Relaxed structures: Hf3TaTi4Si8

The amount of Al in Hf3TaTi4Si8 was varied, by putting it in place of one Si atom (site 8 of 8) in cells of 32 and 16 atoms. In each cell the atoms and the lattice relaxed.

Hf3TaTi4Si8 (Pm), relaxed in r2SCAN (VASP):
{"group": "Pm", "cell": {"a": 5.094, "b": 3.677, "c": 13.551, "beta": 100.33}, "sites": [["Hf", "1a", 0.1113, 0, 0.2089], ["Hf", "1a", 0.9868, 0, 0.4638], ["Hf", "1b", 0.4152, 0.5, 0.7894], ["Si", "1a", 0.229, 0, 0.9032], ["Si", "1a", 0.3583, 0, 0.643], ["Si", "1a", 0.4745, 0, 0.3937], ["Si", "1a", 0.566, 0, 0.1437], ["Si", "1b", 0.0463, 0.5, 0.608], ["Si", "1b", 0.1735, 0.5, 0.353], ["Si", "1b", 0.8187, 0.5, 0.0959], ["Si", "1b", 0.932, 0.5, 0.8601], ["Ta", "1a", 0.8699, 0, 0.7172], ["Ti", "1a", 0.7415, 0, 0.9615], ["Ti", "1b", 0.2795, 0.5, 0.0378], ["Ti", "1b", 0.5318, 0.5, 0.5364], ["Ti", "1b", 0.6538, 0.5, 0.2845]]}

Al substituting for Si (site 8 of 8) in Hf3TaTi4Si8 (Pm), 6.25% Al, relaxed in PBEsol (VASP):
32
Lattice="-5.0693 3.6685 0.4612 -5.0693 -3.6685 0.4612 3.8526 0 12.9877" pbc="T T T"
Ti -3.733 -1.834 0.842
Ti -3.628 1.834 0.817
Si -6.091 -1.834 1.846
Al -6.064 1.834 1.779
Si -2.364 -0.008 2.13
Si -7.434 0.008 2.591
Hf 0.328 0.022 2.776
Hf -4.741 -0.022 3.238
Ti -2.119 -1.834 4.014
Ti -2.107 1.834 3.991
Si -4.635 -1.834 5.146
Si -4.647 1.834 5.113
Si -3.146 0.007 5.554
Si -8.216 -0.007 6.015
Hf -0.637 -0.007 6.252
Hf -5.707 0.007 6.713
Ti -3.028 -1.834 7.436
Ti -3.033 1.834 7.438
Si -0.519 1.834 8.146
Si -0.523 -1.834 8.163
Si 1.035 0 8.484
Si -4.034 0 8.945
Ta -1.538 0.016 9.709
Ta -6.607 -0.016 10.17
Hf -3.932 -1.834 10.882
Hf -3.919 1.834 10.883
Si -1.395 -1.834 11.568
Si -1.405 1.834 11.638
Si 0.069 -0.005 12.041
Si -5 0.005 12.502
Ti 2.582 0.063 12.553
Ti -2.487 -0.063 13.014

Al substituting for Si (site 8 of 8) in Hf3TaTi4Si8 (Pm), 6.25% Al, relaxed in r2SCAN (VASP):
32
Lattice="-5.0894 3.6786 0.4682 -5.0894 -3.6786 0.4682 3.8585 0 13.0819" pbc="T T T"
Ti -3.751 -1.839 0.845
Ti -3.651 1.839 0.822
Al -6.097 1.839 1.808
Si -6.121 -1.839 1.868
Si -2.369 -0.006 2.146
Si -7.458 0.006 2.614
Hf 0.334 0.021 2.797
Hf -4.755 -0.021 3.266
Ti -2.12 -1.839 4.045
Ti -2.11 1.839 4.024
Si -4.643 -1.839 5.188
Si -4.655 1.839 5.157
Si -3.16 0.006 5.598
Si -8.249 -0.006 6.067
Hf -0.638 -0.007 6.298
Hf -5.728 0.007 6.766
Ti -3.046 -1.839 7.5
Ti -3.051 1.839 7.501
Si -0.525 -1.839 8.223
Si -0.523 1.839 8.21
Si 1.027 0 8.553
Si -4.063 0 9.021
Ta -1.552 0.014 9.778
Ta -6.641 -0.014 10.246
Hf -3.96 -1.839 10.966
Hf -3.947 1.839 10.968
Si -1.412 -1.839 11.651
Si -1.42 1.839 11.717
Si 0.047 -0.005 12.121
Si -5.042 0.005 12.59
Ti 2.579 0.058 12.647
Ti -2.511 -0.058 13.115

Al substituting for Si (site 8 of 8) in Hf3TaTi4Si8 (Pm), 12.5% Al, relaxed in PBEsol (VASP):
16
Lattice="0 -3.6747 0 -5.0862 0 0.457 1.2067 0 -13.4802" pbc="T T T"
Ti -2.459 -1.837 -12.685
Al 0.224 -1.837 -12.131
Si -1.153 0 -11.347
Hf -3.525 0 -10.203
Ti -0.903 -1.837 -9.449
Si -3.444 -1.837 -8.33
Si -1.943 0 -7.897
Hf 0.575 0 -7.202
Ti -1.822 -1.837 -6.009
Si -4.395 -1.837 -4.845
Si -2.842 0 -4.518
Ta -0.339 0 -3.764
Hf -2.73 -1.837 -2.585
Si -0.201 -1.837 -1.856
Si -3.818 0 -0.975
Ti -1.306 0 -0.475

Al substituting for Si (site 8 of 8) in Hf3TaTi4Si8 (Pm), 12.5% Al, relaxed in r2SCAN (VASP):
16
Lattice="0 -3.6877 0 -5.1059 0 0.4647 1.2234 0 -13.5719" pbc="T T T"
Ti -2.467 -1.844 -12.771
Al 0.226 -1.844 -12.203
Si -1.144 0 -11.424
Hf -3.526 0 -10.268
Ti -0.892 -1.844 -9.513
Si -3.437 -1.844 -8.382
Si -1.942 0 -7.948
Hf 0.589 0 -7.252
Ti -1.825 -1.844 -6.042
Si -4.398 -1.844 -4.873
Si -2.856 0 -4.541
Ta -0.336 0 -3.796
Hf -2.741 -1.844 -2.6
Si -0.2 -1.844 -1.875
Si -3.842 0 -0.988
Ti -1.309 0 -0.471
